Relaxed structures: Ba2HfZrO6

Biaxial strain was applied to Ba2HfZrO6 in the (001) plane. Positive strain is tensile. The atoms and the rest of the lattice relaxed, so that the only stress is the imposed one.

Ba2HfZrO6 (Fm-3m), relaxed in r2SCAN (VASP):
{"group": "Fm-3m", "cell": {"a": 8.37}, "sites": [["Ba", "8c", 0.25, 0.25, 0.25], ["Hf", "4a", 0, 0, 0], ["O", "24e", 0, 0, 0.2485], ["Zr", "4b", 0, 0, 0.5]]}

Ba2HfZrO6 (Fm-3m), relaxed in BEEF-vdW (VASP):
{"group": "Fm-3m", "cell": {"a": 8.441}, "sites": [["Ba", "8c", 0.25, 0.25, 0.25], ["Hf", "4a", 0, 0, 0], ["O", "24e", 0, 0, 0.2488], ["Zr", "4b", 0, 0, 0.5]]}

Ba2HfZrO6 (Fm-3m), -1% biaxial strain in the (001) plane, relaxed in r2SCAN (VASP):
{"group": "I4/mmm", "cell": {"a": 5.859, "c": 8.415}, "sites": [["Ba", "4d", 0, 0.5, 0.25], ["Hf", "2a", 0, 0, 0], ["O", "4e", 0, 0, 0.2484], ["O", "8h", 0.2486, 0.2486, 0], ["Zr", "2b", 0, 0, 0.5]]}

Ba2HfZrO6 (Fm-3m), -1% biaxial strain in the (001) plane, relaxed in PBEsol (VASP):
{"group": "I4/mmm", "cell": {"a": 5.83, "c": 8.371}, "sites": [["Ba", "4d", 0, 0.5, 0.25], ["Hf", "2a", 0, 0, 0], ["O", "4e", 0, 0, 0.2486], ["O", "8h", 0.2489, 0.2489, 0], ["Zr", "2b", 0, 0, 0.5]]}

Ba2HfZrO6 (Fm-3m), -1% biaxial strain in the (001) plane, relaxed in BEEF-vdW (VASP):
{"group": "I4/mmm", "cell": {"a": 5.909, "c": 8.488}, "sites": [["Ba", "4d", 0, 0.5, 0.25], ["Hf", "2a", 0, 0, 0], ["O", "4e", 0, 0, 0.2486], ["O", "8h", 0.2489, 0.2489, 0], ["Zr", "2b", 0, 0, 0.5]]}

Ba2HfZrO6 (Fm-3m), -1% biaxial strain in the (001) plane, relaxed in HSE06 (VASP):
{"group": "I4/mmm", "cell": {"a": 5.845, "c": 8.395}, "sites": [["Ba", "4d", 0, 0.5, 0.25], ["Hf", "2a", 0, 0, 0], ["O", "4e", 0, 0, 0.2487], ["O", "8h", 0.2489, 0.2489, 0], ["Zr", "2b", 0, 0, 0.5]]}

Ba2HfZrO6 (Fm-3m), -2% biaxial strain in the (001) plane, relaxed in r2SCAN (VASP):
{"group": "I4/mmm", "cell": {"a": 5.8, "c": 8.463}, "sites": [["Ba", "4d", 0, 0.5, 0.25], ["Hf", "2a", 0, 0, 0], ["O", "4e", 0, 0, 0.2483], ["O", "8h", 0.2487, 0.2487, 0], ["Zr", "2b", 0, 0, 0.5]]}

Ba2HfZrO6 (Fm-3m), -2% biaxial strain in the (001) plane, relaxed in PBEsol (VASP):
{"group": "I4/mmm", "cell": {"a": 5.771, "c": 8.416}, "sites": [["Ba", "4d", 0, 0.5, 0.25], ["Hf", "2a", 0, 0, 0], ["O", "4e", 0, 0, 0.2485], ["O", "8h", 0.249, 0.249, 0], ["Zr", "2b", 0, 0, 0.5]]}

Ba2HfZrO6 (Fm-3m), -2% biaxial strain in the (001) plane, relaxed in BEEF-vdW (VASP):
{"group": "I4/mmm", "cell": {"a": 5.849, "c": 8.538}, "sites": [["Ba", "4d", 0, 0.5, 0.25], ["Hf", "2a", 0, 0, 0], ["O", "4e", 0, 0, 0.2485], ["O", "8h", 0.249, 0.249, 0], ["Zr", "2b", 0, 0, 0.5]]}

Ba2HfZrO6 (Fm-3m), -2% biaxial strain in the (001) plane, relaxed in HSE06 (VASP):
{"group": "I4/mmm", "cell": {"a": 5.786, "c": 8.445}, "sites": [["Ba", "4d", 0, 0.5, 0.25], ["Hf", "2a", 0, 0, 0], ["O", "4e", 0, 0, 0.2485], ["O", "8h", 0.249, 0.249, 0], ["Zr", "2b", 0, 0, 0.5]]}

Ba2HfZrO6 (Fm-3m), -3% biaxial strain in the (001) plane, relaxed in r2SCAN (VASP):
{"group": "I4/mmm", "cell": {"a": 5.741, "c": 8.514}, "sites": [["Ba", "4d", 0, 0.5, 0.25], ["Hf", "2a", 0, 0, 0], ["O", "4e", 0, 0, 0.2481], ["O", "8h", 0.2488, 0.2488, 0], ["Zr", "2b", 0, 0, 0.5]]}

Ba2HfZrO6 (Fm-3m), -3% biaxial strain in the (001) plane, relaxed in PBEsol (VASP):
{"group": "I4/mmm", "cell": {"a": 5.712, "c": 8.464}, "sites": [["Ba", "4d", 0, 0.5, 0.25], ["Hf", "2a", 0, 0, 0], ["O", "4e", 0, 0, 0.2483], ["O", "8h", 0.2491, 0.2491, 0], ["Zr", "2b", 0, 0, 0.5]]}

Ba2HfZrO6 (Fm-3m), -3% biaxial strain in the (001) plane, relaxed in BEEF-vdW (VASP):
{"group": "I4/mmm", "cell": {"a": 5.79, "c": 8.591}, "sites": [["Ba", "4d", 0, 0.5, 0.25], ["Hf", "2a", 0, 0, 0], ["O", "4e", 0, 0, 0.2483], ["O", "8h", 0.2491, 0.2491, 0], ["Zr", "2b", 0, 0, 0.5]]}

Ba2HfZrO6 (Fm-3m), -3% biaxial strain in the (001) plane, relaxed in HSE06 (VASP):
{"group": "I4/mmm", "cell": {"a": 5.727, "c": 8.494}, "sites": [["Ba", "4d", 0, 0.5, 0.25], ["Hf", "2a", 0, 0, 0], ["O", "4e", 0, 0, 0.2484], ["O", "8h", 0.2491, 0.2491, 0], ["Zr", "2b", 0, 0, 0.5]]}

Ba2HfZrO6 (Fm-3m), -3% biaxial strain in the (001) plane, other dimensions held, relaxed in r2SCAN (VASP):
{"group": "I4/mmm", "cell": {"a": 5.741, "c": 8.37}, "sites": [["Ba", "4d", 0, 0.5, 0.25], ["Hf", "2a", 0, 0, 0], ["O", "4e", 0, 0, 0.2484], ["O", "8h", 0.2488, 0.2488, 0], ["Zr", "2b", 0, 0, 0.5]]}

Ba2HfZrO6 (Fm-3m), -3% biaxial strain in the (001) plane, other dimensions held, relaxed in PBEsol (VASP):
{"group": "I4/mmm", "cell": {"a": 5.712, "c": 8.328}, "sites": [["Ba", "4d", 0, 0.5, 0.25], ["Hf", "2a", 0, 0, 0], ["O", "4e", 0, 0, 0.2486], ["O", "8h", 0.249, 0.249, 0], ["Zr", "2b", 0, 0, 0.5]]}

Ba2HfZrO6 (Fm-3m), -3% biaxial strain in the (001) plane, other dimensions held, relaxed in BEEF-vdW (VASP):
{"group": "I4/mmm", "cell": {"a": 5.79, "c": 8.441}, "sites": [["Ba", "4d", 0, 0.5, 0.25], ["Hf", "2a", 0, 0, 0], ["O", "4e", 0, 0, 0.2486], ["O", "8h", 0.2491, 0.2491, 0], ["Zr", "2b", 0, 0, 0.5]]}

Ba2HfZrO6 (Fm-3m), -3% biaxial strain in the (001) plane, other dimensions held, relaxed in HSE06 (VASP):
{"group": "I4/mmm", "cell": {"a": 5.727, "c": 8.35}, "sites": [["Ba", "4d", 0, 0.5, 0.25], ["Hf", "2a", 0, 0, 0], ["O", "4e", 0, 0, 0.2486], ["O", "8h", 0.249, 0.249, 0], ["Zr", "2b", 0, 0, 0.5]]}
